Relaxed structures: AgAlO2

In AgAlO2, one Al atom in 8 was replaced by P, Fe or Ni. All runs used one cell of 32 atoms, in which the atoms and the lattice relaxed.

P substituting for Al in AgAlO2 (Pna21), 1 in 8, relaxed in r2SCAN:
32
Lattice="-5.4171 -0.024 -5.4168 5.3826 0.0137 -5.3828 5.3758 -7.1174 0.0103" pbc="T T T"
O 6.115 -5.832 -8.601
O 3.404 -4.864 -8.521
Ag -0.297 -0.854 -8.28
Al 5.075 -4.49 -8.184
Ag 2.4 -2.691 -8.227
Al 2.401 -6.237 -8.041
O 5.353 -3.931 -6.567
O 2.758 -6.675 -6.38
O 7.652 -6.735 -6.357
O -0.128 -3.862 -6.328
O 1.712 -2.3 -5.66
O -3.463 -2.222 -5.665
O -0.676 -1.497 -5.68
O 4.478 -1.38 -5.745
Ag 0.351 -6.447 -5.493
Ag 8.172 -4.529 -5.395
P 0.245 -2.699 -5.402
Al 5.647 -2.655 -5.405
Ag 3.17 -4.579 -5.273
Al -2.366 -0.908 -5.33
Al 2.851 -0.896 -5.345
Ag 5.63 -6.016 -5.237
O 0.092 -3.133 -3.936
O 5.49 -3.05 -3.681
O -2.41 -0.478 -3.637
O 2.723 -0.51 -3.649
O 6.133 -5.743 -2.763
Al 2.356 -6.253 -2.656
O 3.368 -4.804 -2.735
Al 5.061 -4.381 -2.64
Ag 2.42 -2.603 -2.58
Ag -0.252 -0.788 -2.598

P substituting for Al in AgAlO2 (Pna21), 1 in 8, relaxed in PBEsol:
32
Lattice="-5.4136 -0.0494 -5.4174 5.3828 0.0407 -5.3871 5.3392 -7.0007 0.0097" pbc="T T T"
O 6.077 -5.738 -8.648
O 3.348 -4.749 -8.511
Ag -0.269 -0.817 -8.312
Al 5.037 -4.398 -8.192
Ag 2.368 -2.609 -8.234
Al 2.352 -6.141 -8.039
O 5.354 -3.901 -6.555
O 7.599 -6.596 -6.351
O 2.651 -6.522 -6.342
O -0.149 -3.861 -6.319
O 4.476 -1.355 -5.789
O -3.429 -2.252 -5.653
O 1.723 -2.305 -5.671
O -0.661 -1.445 -5.75
Ag 0.291 -6.417 -5.492
Ag 8.172 -4.468 -5.374
P 0.234 -2.667 -5.422
Al 5.66 -2.609 -5.401
Ag 3.206 -4.504 -5.252
Al -2.357 -0.897 -5.326
Al 2.853 -0.884 -5.345
Ag 5.629 -5.905 -5.22
O 0.049 -3.057 -3.937
O 5.486 -2.936 -3.656
O -2.354 -0.498 -3.615
O 2.767 -0.511 -3.633
O 6.069 -5.666 -2.837
O 3.299 -4.674 -2.755
Al 2.32 -6.155 -2.66
Al 5.009 -4.29 -2.655
Ag 2.34 -2.519 -2.555
Ag -0.215 -0.804 -2.578

P substituting for Al in AgAlO2 (Pna21), 1 in 8, relaxed in r2SCAN+rVV10:
32
Lattice="-5.3875 -0.0376 -5.3969 5.3523 0.0283 -5.3622 5.3272 -7.0712 0.0115" pbc="T T T"
O 6.064 -5.791 -8.595
O 3.36 -4.818 -8.483
Al 5.033 -4.453 -8.154
Ag 2.373 -2.655 -8.175
Ag -0.279 -0.845 -8.234
Al 2.369 -6.197 -8.008
O 5.339 -3.913 -6.54
O 7.563 -6.691 -6.33
O 2.703 -6.619 -6.341
O -0.128 -3.86 -6.3
O -0.667 -1.481 -5.691
O 4.457 -1.362 -5.744
O 1.713 -2.301 -5.63
O -3.432 -2.233 -5.633
Ag 0.298 -6.415 -5.485
Ag 8.13 -4.508 -5.374
P 0.239 -2.687 -5.387
Al 5.619 -2.632 -5.382
Al -2.353 -0.904 -5.308
Al 2.837 -0.886 -5.324
Ag 5.555 -5.981 -5.216
Ag 3.123 -4.522 -5.244
O 0.064 -3.101 -3.918
O 5.445 -3.011 -3.659
O -2.374 -0.488 -3.614
O 2.729 -0.502 -3.628
O 6.071 -5.713 -2.779
O 3.32 -4.764 -2.703
Al 2.324 -6.22 -2.645
Al 5.012 -4.348 -2.633
Ag 2.382 -2.576 -2.57
Ag -0.217 -0.811 -2.6

Fe substituting for Al in AgAlO2 (Pna21), 1 in 8, spin-polarized, relaxed in r2SCAN:
32
Lattice="-5.4245 0.0128 -5.4478 5.4169 -0.0136 -5.4403 5.4376 -6.9952 0.0033" pbc="T T T"
O 3.383 -4.728 -8.486
O 6.085 -5.782 -8.444
Al 2.358 -6.129 -8.164
Ag 2.441 -2.561 -8.173
Al 5.066 -4.386 -8.085
Ag -0.309 -0.966 -8.143
O 2.489 -6.518 -6.454
O -0.22 -4.052 -6.465
O 8.018 -6.522 -6.442
O 5.227 -3.987 -6.383
O 2.163 -2.296 -5.832
O -0.703 -1.12 -5.814
O 4.809 -1.198 -5.744
Ag 5.762 -6.054 -5.431
Ag 0.319 -6.01 -5.366
Ag 2.967 -4.457 -5.438
Ag 8.429 -4.442 -5.406
Fe 0.359 -2.62 -5.421
Al 5.776 -2.635 -5.408
Al 3.108 -0.86 -5.43
Al -2.406 -0.843 -5.439
O 5.607 -3.031 -3.7
O -2.578 -0.462 -3.732
O 2.872 -0.487 -3.727
O 0.183 -2.989 -3.593
O 6.093 -5.794 -3.089
O 3.374 -4.721 -3.096
Al 2.372 -6.118 -2.702
Al 5.07 -4.401 -2.742
Ag 2.453 -2.566 -2.7
Ag -0.319 -0.92 -2.687
O 2.056 -2.296 -0.33

Fe substituting for Al in AgAlO2 (Pna21), 1 in 8, spin-polarized, relaxed in PBEsol:
32
Lattice="-5.3708 0.0057 -5.4741 5.3707 -0.011 -5.474 5.3815 -6.9103 -0.0033" pbc="T T T"
O 3.286 -4.623 -8.55
O 5.961 -5.767 -8.518
Al 2.304 -6.063 -8.223
Al 4.986 -4.331 -8.154
Ag 2.392 -2.464 -8.175
Ag -0.323 -1.034 -8.136
O 2.459 -6.44 -6.504
O 7.917 -6.443 -6.497
O -0.237 -4.005 -6.519
O 5.172 -3.936 -6.445
O 2.204 -2.32 -5.87
O -0.618 -1.065 -5.848
O 4.829 -1.131 -5.789
Fe 0.394 -2.606 -5.465
Al 5.761 -2.601 -5.455
Al -2.337 -0.837 -5.475
Al 3.112 -0.847 -5.47
Ag 0.337 -5.872 -5.369
Ag 5.719 -5.917 -5.439
Ag 2.963 -4.459 -5.449
Ag 8.38 -4.452 -5.414
O -2.528 -0.464 -3.761
O 2.866 -0.485 -3.758
O 5.569 -2.993 -3.743
O 0.198 -2.951 -3.637
O 5.968 -5.776 -3.118
O 3.272 -4.617 -3.126
Al 4.983 -4.345 -2.776
Al 2.309 -6.052 -2.733
Ag 2.397 -2.474 -2.68
Ag -0.328 -0.975 -2.663
O 2.102 -2.312 -0.34

Fe substituting for Al in AgAlO2 (Pna21), 1 in 8, spin-polarized, relaxed in r2SCAN+rVV10:
32
Lattice="-5.3828 0.013 -5.4374 5.3752 -0.0141 -5.4299 5.3962 -6.9788 0.0031" pbc="T T T"
O 3.336 -4.707 -8.471
O 6.016 -5.783 -8.427
Ag 2.426 -2.541 -8.153
Al 2.33 -6.117 -8.15
Al 5.018 -4.376 -8.072
Ag -0.302 -0.983 -8.121
O -0.223 -4.039 -6.457
O 2.468 -6.505 -6.444
O 7.956 -6.508 -6.432
O 5.182 -3.974 -6.373
O 2.167 -2.3 -5.824
O -0.675 -1.103 -5.801
O 4.794 -1.182 -5.733
Ag 5.718 -6.021 -5.417
Ag 2.939 -4.46 -5.425
Ag 8.362 -4.447 -5.389
Fe 0.366 -2.615 -5.413
Al 5.741 -2.629 -5.4
Al 3.094 -0.856 -5.421
Al -2.377 -0.841 -5.43
Ag 0.316 -5.977 -5.348
O 5.567 -3.027 -3.696
O -2.556 -0.46 -3.727
O 2.852 -0.486 -3.721
O 0.185 -2.985 -3.59
O 6.024 -5.794 -3.084
O 3.327 -4.698 -3.093
Al 2.344 -6.105 -2.698
Al 5.022 -4.39 -2.74
Ag 2.437 -2.546 -2.689
Ag -0.314 -0.934 -2.676
O 2.062 -2.302 -0.332

Ni substituting for Al in AgAlO2 (Pna21), 1 in 8, spin-polarized, relaxed in r2SCAN:
32
Lattice="-5.4108 0.0133 -5.4298 5.4061 -0.0177 -5.4251 5.4282 -6.9965 -0.0003" pbc="T T T"
O 6.081 -5.782 -8.451
O 3.385 -4.73 -8.48
Al 2.366 -6.128 -8.135
Al 5.068 -4.385 -8.091
Ag 2.442 -2.569 -8.141
Ag -0.305 -0.964 -8.113
O 2.523 -6.516 -6.427
O 7.974 -6.536 -6.42
O -0.217 -4.046 -6.411
O 5.228 -3.991 -6.385
O 2.137 -2.321 -5.817
O -0.675 -1.128 -5.802
O 4.773 -1.217 -5.733
Ag 0.309 -6.034 -5.382
Ag 5.733 -6.047 -5.408
Ag 2.954 -4.447 -5.417
Ag 8.413 -4.446 -5.41
Ni 0.355 -2.611 -5.403
Al 5.76 -2.64 -5.398
Al -2.383 -0.854 -5.417
Al 3.074 -0.873 -5.411
O 5.596 -3.029 -3.688
O -2.557 -0.468 -3.712
O 2.853 -0.494 -3.71
O 0.193 -2.965 -3.596
O 6.086 -5.784 -3.058
O 3.379 -4.726 -3.07
Al 2.37 -6.123 -2.697
Al 5.069 -4.387 -2.712
Ag 2.45 -2.579 -2.697
Ag -0.295 -0.919 -2.687
O 2.048 -2.29 -0.331

Ni substituting for Al in AgAlO2 (Pna21), 1 in 8, spin-polarized, relaxed in PBEsol:
32
Lattice="-5.358 0.0078 -5.4554 5.3642 -0.0207 -5.4616 5.3793 -6.9134 -0.0113" pbc="T T T"
O 3.297 -4.628 -8.551
O 5.965 -5.77 -8.528
Al 2.32 -6.065 -8.201
Al 4.997 -4.331 -8.165
Ag 2.407 -2.479 -8.148
Ag -0.326 -1.034 -8.104
O 7.886 -6.467 -6.485
O 2.496 -6.444 -6.486
O -0.242 -4.005 -6.462
O 5.183 -3.943 -6.451
O 2.194 -2.356 -5.865
O 4.801 -1.154 -5.775
O -0.587 -1.061 -5.837
Ni 0.399 -2.594 -5.451
Al 3.083 -0.868 -5.453
Al -2.311 -0.847 -5.453
Ag 0.331 -5.898 -5.393
Ag 5.696 -5.913 -5.422
Ag 2.964 -4.457 -5.432
Ag 8.359 -4.471 -5.436
Al 5.754 -2.611 -5.445
O 5.567 -2.992 -3.73
O -2.511 -0.469 -3.744
O 2.846 -0.496 -3.746
O 0.211 -2.916 -3.635
O 5.968 -5.767 -3.094
O 3.283 -4.625 -3.107
Al 2.311 -6.059 -2.734
Al 4.988 -4.333 -2.747
Ag 2.401 -2.493 -2.677
Ag -0.306 -0.972 -2.657
O 2.101 -2.31 -0.339

Ni substituting for Al in AgAlO2 (Pna21), 1 in 8, spin-polarized, relaxed in r2SCAN+rVV10:
32
Lattice="-5.3691 0.0136 -5.4202 5.3658 -0.0175 -5.4169 5.3872 -6.9808 -0.0007" pbc="T T T"
O 3.339 -4.708 -8.468
O 6.014 -5.784 -8.437
Al 2.34 -6.116 -8.123
Al 5.021 -4.375 -8.08
Ag 2.427 -2.549 -8.123
Ag -0.296 -0.976 -8.092
O 2.502 -6.504 -6.419
O 7.913 -6.522 -6.412
O -0.217 -4.032 -6.404
O 5.185 -3.978 -6.379
O 2.141 -2.325 -5.811
O -0.646 -1.11 -5.792
O 4.758 -1.201 -5.724
Ag 0.304 -6.003 -5.367
Ag 5.69 -6.016 -5.394
Ag 8.349 -4.45 -5.396
Ag 2.926 -4.449 -5.405
Ni 0.362 -2.606 -5.395
Al 5.726 -2.634 -5.392
Al -2.353 -0.851 -5.409
Al 3.059 -0.87 -5.404
O 5.558 -3.025 -3.687
O -2.534 -0.466 -3.708
O 2.834 -0.493 -3.706
O 0.194 -2.962 -3.593
O 6.019 -5.785 -3.054
O 3.333 -4.704 -3.067
Al 2.344 -6.111 -2.694
Al 5.023 -4.376 -2.711
Ag 2.435 -2.559 -2.689
Ag -0.292 -0.931 -2.675
O 2.055 -2.296 -0.334
